Crystal record: Ba4Zn3Al (Pmm2)

The starting structure is a calculated one from the Alexandria database (agm006106935).

The geometry is from r2SCAN (VASP, 520 eV cutoff) under symmetry constraints. Single-point runs followed with BEEF-vdW (VASP). Values from PBEsol (VASP) and the machine-learned potential PET-OMAD-S follow a separate relaxation.

Computing times, on virtual CPUs of a shared Intel Xeon server
Method | k-points | One run
r2SCAN (VASP) | 8×7×4 | not given
r2SCAN (GPAW) | 8×7×4 | 4.5 min on 8 CPUs
PBEsol (VASP) | 8×7×4 | not given
BEEF-vdW (VASP) | 8×7×4 | not given
PET-OMAD-S | n/a | under 1 s on 1 CPU
One run is the wall time to compute the 8-atom cell from scratch, at fixed geometry with those k-points, plus any analysis of its bands, orbitals and charges, which differs between methods.

BEEF-vdW is a GGA with nonlocal correlation for dispersion forces, fitted with surface chemistry in mind. The density of states is a broadened average over interpolated bands, and can be 20% or more from the value at the Fermi level itself. The k-mesh alone can make changes of about 3% in the density of states, so its trend here is hardly resolved.

The crystal is orthorhombic (Pmm2). Its primitive cell in fractional coordinates:
a, b, c = 4.662, 5.421, 11.171 Å; α, β, γ = 90°, 90°, 90°
Al 0.5 0.5 0.1099
Zn 0 0 0.6847
Zn 0 0.5 0.1903
Zn 0.5 0 0.6077
Ba 0 0 0.998
Ba 0 0.5 0.4941
Ba 0.5 0 0.3035
Ba 0.5 0.5 0.7933

Property | Method and value
Formation energy (eV/atom) | r2SCAN gives −0.200, PBEsol gives −0.152, PET-OMAD-S gives −0.136
Volume per atom (Å³) | r2SCAN gives 35.29, PBEsol gives 33.39, PET-OMAD-S gives 33.96
Bulk modulus (GPa) | PET-OMAD-S gives 22
Density of states at E_F (states/eV per atom) | r2SCAN gives 0.70, PBEsol gives 0.78, BEEF-vdW gives 0.81

It has no band gap in r2SCAN, and the states at the Fermi level are mainly Ba d and Zn p.

At 0 K, PET-OMAD-S finds no imaginary vibration in a supercell of 32 atoms.